Tetragonal MnFeCo3Pd3 from first principles

This crystal was built from MnFeCo3Ni3 (P4mm; itself made from Ni3Fe by substitution) by replacing Ni by Pd.

How was it computed?
The geometry is from PBE (VASP, 500 eV cutoff) under symmetry constraints. Values from the machine-learned potential PET-OMat-S follow a separate relaxation.

Computing times, on virtual CPUs of a shared server
Method | k-points | One run
PBE (VASP) | 11×11×5 | 3.5 min on 8 CPUs
PET-OMat-S | n/a | under 1 s on 1 CPU
One run is the wall time to compute the 8-atom cell from scratch, at fixed geometry with those k-points, plus any analysis of its bands, orbitals and charges, which differs between methods.

The density of states is a broadened average over interpolated bands, and can be 20% or more from the value at the Fermi level itself. The formation energy's elemental references include antiferromagnetic fcc Mn. The spins were started parallel, and another order may lie lower.

Where are the atoms?
Tetragonal, P4mm (No. 99), with a = 3.846 Å, c = 7.133 Å
Mn 1a (0, 0, 0.480)
Fe 1a (0, 0, 0.022)
Co 1b (1/2, 1/2, 0.026), 2c (0, 1/2, 0.228)
Pd 1b (1/2, 1/2, 0.484), 2c (0, 1/2, 0.766)

What does the calculation predict?
Property | PBE | PET-OMat-S
Formation energy (eV/atom) | −0.043 | −0.052
Spin moment per atom (μB) | 1.57 | n/a
Volume per atom (Å³) | 13.19 | 13.10
Bulk modulus (GPa) | n/a | 154
Density of states at E_F (states/eV per atom) | 0.94 | n/a

It has no band gap in PBE.

What is known of its stability?
At 0 K, PET-OMat-S finds no imaginary vibration in a supercell of 32 atoms.